Relaxed structures: RbCrTeO6

In RbCrTeO6 at 5 GPa, every Rb atom was replaced by K or Cs. Each began in the structure of RbCrTeO6, and the atoms and the lattice relaxed at 5 GPa within its symmetry.

RbCrTeO6 (P312), at 5 GPa, spin-polarized, relaxed in HSE06 (VASP):
{"group": "P312", "cell": {"a": 5.047, "c": 5.861}, "sites": [["Cr", "1d", "1/3", "2/3", 0.5], ["O", "6l", 0.0097, 0.4113, 0.6845], ["Rb", "1a", 0, 0, 0], ["Te", "1f", "2/3", "1/3", 0.5]]}

RbCrTeO6 (P312), at 5 GPa, spin-polarized, relaxed in r2SCAN (VASP):
{"group": "P312", "cell": {"a": 5.073, "c": 5.794}, "sites": [["Cr", "1d", "1/3", "2/3", 0.5], ["O", "6l", 0.0089, 0.4112, 0.6893], ["Rb", "1a", 0, 0, 0], ["Te", "1f", "2/3", "1/3", 0.5]]}

KCrTeO6 (P312), at 5 GPa, spin-polarized, relaxed in HSE06 (VASP):
{"group": "P312", "cell": {"a": 5.04, "c": 5.523}, "sites": [["Cr", "1d", "1/3", "2/3", 0.5], ["K", "1a", 0, 0, 0], ["O", "6l", 0.0096, 0.4075, 0.6948], ["Te", "1f", "2/3", "1/3", 0.5]]}

KCrTeO6 (P312), at 5 GPa, spin-polarized, relaxed in PBEsol (VASP):
{"group": "P312", "cell": {"a": 5.072, "c": 5.406}, "sites": [["Cr", "1d", "1/3", "2/3", 0.5], ["K", "1a", 0, 0, 0], ["O", "6l", 0.013, 0.4099, 0.7027], ["Te", "1f", "2/3", "1/3", 0.5]]}

KCrTeO6 (P312), at 5 GPa, spin-polarized, relaxed in r2SCAN (VASP):
{"group": "P312", "cell": {"a": 5.066, "c": 5.439}, "sites": [["Cr", "1d", "1/3", "2/3", 0.5], ["K", "1a", 0, 0, 0], ["O", "6l", 0.0087, 0.4068, 0.7004], ["Te", "1f", "2/3", "1/3", 0.5]]}

CsCrTeO6 (P312), at 5 GPa, spin-polarized, relaxed in HSE06 (VASP):
{"group": "P312", "cell": {"a": 5.049, "c": 6.284}, "sites": [["Cr", "1d", "1/3", "2/3", 0.5], ["Cs", "1a", 0, 0, 0], ["O", "6l", 0.0097, 0.4136, 0.6728], ["Te", "1f", "2/3", "1/3", 0.5]]}

CsCrTeO6 (P312), at 5 GPa, spin-polarized, relaxed in PBEsol (VASP):
{"group": "P312", "cell": {"a": 5.089, "c": 6.105}, "sites": [["Cr", "1d", "1/3", "2/3", 0.5], ["Cs", "1a", 0, 0, 0], ["O", "6l", 0.0133, 0.4193, 0.6818], ["Te", "1f", "2/3", "1/3", 0.5]]}

CsCrTeO6 (P312), at 5 GPa, spin-polarized, relaxed in r2SCAN (VASP):
{"group": "P312", "cell": {"a": 5.073, "c": 6.252}, "sites": [["Cr", "1d", "1/3", "2/3", 0.5], ["Cs", "1a", 0, 0, 0], ["O", "6l", 0.009, 0.413, 0.676], ["Te", "1f", "2/3", "1/3", 0.5]]}
